Relaxed structures: PdPt3

Shear strain was applied to PdPt3 between [110] and [001]. The strain is the decrease of the right angle between them, in hundredths of a radian. Only the atoms relaxed in the strained cells.

PdPt3 (Pm-3m), +1.2% shear strain between [110] and [001], relaxed in PBE (VASP):
{"group": "C2/m", "cell": {"a": 5.597, "b": 5.596, "c": 3.957, "beta": 90.69}, "sites": [["Pd", "2a", 0, 0, 0], ["Pt", "2b", 0, 0.5, 0], ["Pt", "4f", 0.25, 0.25, 0.5]]}

PdPt3 (Pm-3m), +2.4% shear strain between [110] and [001], relaxed in PBE (VASP):
{"group": "C2/m", "cell": {"a": 5.597, "b": 5.596, "c": 3.958, "beta": 91.38}, "sites": [["Pd", "2a", 0, 0, 0], ["Pt", "2b", 0, 0.5, 0], ["Pt", "4f", 0.25, 0.25, 0.5]]}

PdPt3 (Pm-3m), +3.6% shear strain between [110] and [001], relaxed in PBE (VASP):
{"group": "C2/m", "cell": {"a": 5.597, "b": 5.596, "c": 3.958, "beta": 92.06}, "sites": [["Pd", "2a", 0, 0, 0], ["Pt", "2b", 0, 0.5, 0], ["Pt", "4f", 0.25, 0.25, 0.5]]}
